Relaxed structures: Cd4HgS3Se2

In Cd4HgS3Se2, one Cd atom in 12 (next to 4 Se) was replaced by Cu or Zn. All runs used one cell of 30 atoms, in which the atoms and the lattice relaxed.

Cd4HgS3Se2 (Cm), relaxed in r2SCAN (VASP):
{"group": "Cm", "cell": {"a": 7.348, "b": 4.242, "c": 17.483, "beta": 98.09}, "sites": [["Cd", "2a", 0.203, 0, 0.6092], ["Cd", "2a", 0.2999, 0.5, 0.3996], ["Cd", "2a", 0.397, 0, 0.1905], ["Cd", "2a", 0.4993, 0.5, 0.998], ["Hg", "2a", 0.1008, 0.5, 0.8029], ["S", "2a", 0.0514, 0.5, 0.6541], ["S", "2a", 0.3477, 0, 0.0433], ["S", "2a", 0.4502, 0.5, 0.8506], ["Se", "2a", 0.1519, 0, 0.4554], ["Se", "2a", 0.249, 0.5, 0.2464]]}

Cd4HgS3Se2 (Cm), relaxed in PBEsol (VASP):
{"group": "Cm", "cell": {"a": 7.287, "b": 4.206, "c": 17.341, "beta": 98.09}, "sites": [["Cd", "2a", 0.0008, 0, 0.002], ["Cd", "2a", 0.1032, 0.5, 0.8098], ["Cd", "2a", 0.2002, 0, 0.6005], ["Cd", "2a", 0.2969, 0.5, 0.3907], ["Hg", "2a", 0.399, 0, 0.197], ["S", "2a", 0.0498, 0, 0.1494], ["S", "2a", 0.1524, 0.5, 0.9568], ["S", "2a", 0.4485, 0, 0.3457], ["Se", "2a", 0.2511, 0, 0.7536], ["Se", "2a", 0.3481, 0.5, 0.5445]]}

Cu substituting for Cd (next to 4 Se) in Cd4HgS3Se2 (Cm), 1 in 12, spin-polarized, relaxed in r2SCAN (VASP):
30
Lattice="-0.0014 -7.2773 -0.0024 -6.3002 3.6374 0.0049 2.11 -1.2182 -17.2468" pbc="T T T"
S -4.188 -2.422 -16.451
S 0.019 -2.437 -16.452
S -2.098 1.199 -16.451
Cd 0.066 -2.464 -13.905
Cd -4.19 -2.365 -13.904
Cd -2.148 1.172 -13.904
Se 0.011 -7.283 -12.975
Se -2.09 -3.647 -12.973
Se -4.189 -0.007 -12.754
Cd 0.003 -7.278 -10.327
Cd -2.098 -3.642 -10.325
Cu -4.197 -0.003 -10.328
Se 0.16 -4.764 -9.478
Se -2.252 -1.126 -9.477
Se -4.196 2.242 -9.473
Cd 0.016 -4.84 -6.823
Cd -2.114 -1.205 -6.821
Cd -4.201 2.405 -6.818
S -2.085 -6.057 -6.006
S -4.199 -2.445 -6.003
S -0.014 -2.418 -5.997
Hg -2.096 -6.063 -3.441
Hg -4.2 -2.432 -3.439
Hg -0.003 -2.424 -3.426
S 0.001 -7.276 -2.57
S -2.101 -3.642 -2.568
S -4.195 -0.004 -2.579
Cd -0.001 -7.27 -0.021
Cd -2.107 -3.643 -0.019
Cd -4.193 -0.005 -0.028

Cu substituting for Cd (next to 4 Se) in Cd4HgS3Se2 (Cm), 1 in 12, spin-polarized, relaxed in PBEsol (VASP):
30
Lattice="-0.0011 -7.2216 -0.003 -6.2525 3.6099 0.006 2.0965 -1.2104 -17.0709" pbc="T T T"
S -4.154 -2.404 -16.285
S 0.02 -2.419 -16.286
S -2.08 1.189 -16.285
Cd 0.066 -2.446 -13.759
Cd -4.156 -2.347 -13.758
Cd -2.13 1.162 -13.758
Se 0.012 -7.228 -12.841
Se -2.073 -3.62 -12.838
Se -4.156 -0.008 -12.617
Cd 0.004 -7.224 -10.209
Cd -2.08 -3.615 -10.206
Cu -4.163 -0.004 -10.222
Se 0.163 -4.727 -9.389
Se -2.235 -1.117 -9.388
Se -4.162 2.221 -9.383
Cd 0.015 -4.806 -6.76
Cd -2.094 -1.198 -6.758
Cd -4.168 2.388 -6.754
S -2.068 -6.013 -5.945
S -4.166 -2.425 -5.942
S -0.011 -2.401 -5.937
Hg -2.079 -6.017 -3.405
Hg -4.167 -2.414 -3.402
Hg -0.002 -2.406 -3.392
S -4.163 -0.004 -2.553
S 0.002 -7.22 -2.547
S -2.084 -3.614 -2.544
Cd -0.002 -7.214 -0.018
Cd -2.092 -3.615 -0.015
Cd -4.162 -0.004 -0.023

Zn substituting for Cd (next to 4 Se) in Cd4HgS3Se2 (Cm), 1 in 12, relaxed in r2SCAN (VASP):
30
Lattice="0.0003 -7.3109 -0.0009 -6.3319 3.6557 0.0019 2.1145 -1.2208 -17.2035" pbc="T T T"
S -4.216 -2.423 -16.421
S 0.014 -2.445 -16.422
S -2.12 1.208 -16.421
Cd 0.043 -2.462 -13.874
Cd -4.216 -2.391 -13.873
Cd -2.148 1.192 -13.873
Se 0.005 -7.312 -12.964
Se -2.107 -3.659 -12.963
Se -4.219 -0.001 -12.763
Cd -2.109 -3.657 -10.321
Zn -4.219 -0.001 -10.28
Cd 0.002 0 -10.321
Se 0.114 -4.81 -9.444
Se -2.22 -1.155 -9.443
Se -4.22 2.307 -9.442
Cd 0.02 -4.862 -6.782
Cd -2.123 -1.211 -6.781
Cd -4.222 2.414 -6.78
S -2.093 -6.085 -5.991
S -4.219 -2.456 -5.99
S -0.013 -2.429 -5.979
Hg -2.105 -6.09 -3.42
Hg -4.22 -2.442 -3.419
Hg -0.003 -2.435 -3.401
S 0.001 -7.307 -2.567
S -2.113 -3.658 -2.567
S -4.216 -0.003 -2.579
Cd 0 -7.299 -0.016
Cd -2.121 -3.661 -0.015
Cd -4.212 -0.005 -0.026

Zn substituting for Cd (next to 4 Se) in Cd4HgS3Se2 (Cm), 1 in 12, relaxed in PBEsol (VASP):
30
Lattice="0.0002 -7.2519 -0.0012 -6.2806 3.6261 0.0024 2.0985 -1.2116 -17.0674" pbc="T T T"
S -4.182 -2.406 -16.294
S 0.013 -2.425 -16.295
S -2.101 1.198 -16.294
Cd -4.181 -2.377 -13.77
Cd 0.039 -2.44 -13.771
Cd -2.126 1.183 -13.77
Se 0.006 -7.254 -12.858
Se -2.089 -3.63 -12.857
Se -4.183 -0.002 -12.674
Cd -2.091 -3.628 -10.236
Zn -4.184 -0.002 -10.212
Cd 0.003 -0.001 -10.236
Se 0.113 -4.773 -9.366
Se -2.199 -1.148 -9.365
Se -4.184 2.289 -9.363
Cd 0.019 -4.823 -6.724
Cd -2.106 -1.201 -6.723
Cd -4.187 2.395 -6.722
S -2.076 -6.036 -5.938
S -4.184 -2.436 -5.937
S -0.013 -2.41 -5.928
Hg -2.089 -6.041 -3.388
Hg -4.186 -2.422 -3.387
Hg -0.003 -2.415 -3.372
S -4.183 -0.002 -2.558
S 0.001 -7.249 -2.547
S -2.096 -3.628 -2.546
Cd -0.001 -7.241 -0.016
Cd -2.104 -3.63 -0.015
Cd -4.18 -0.004 -0.026
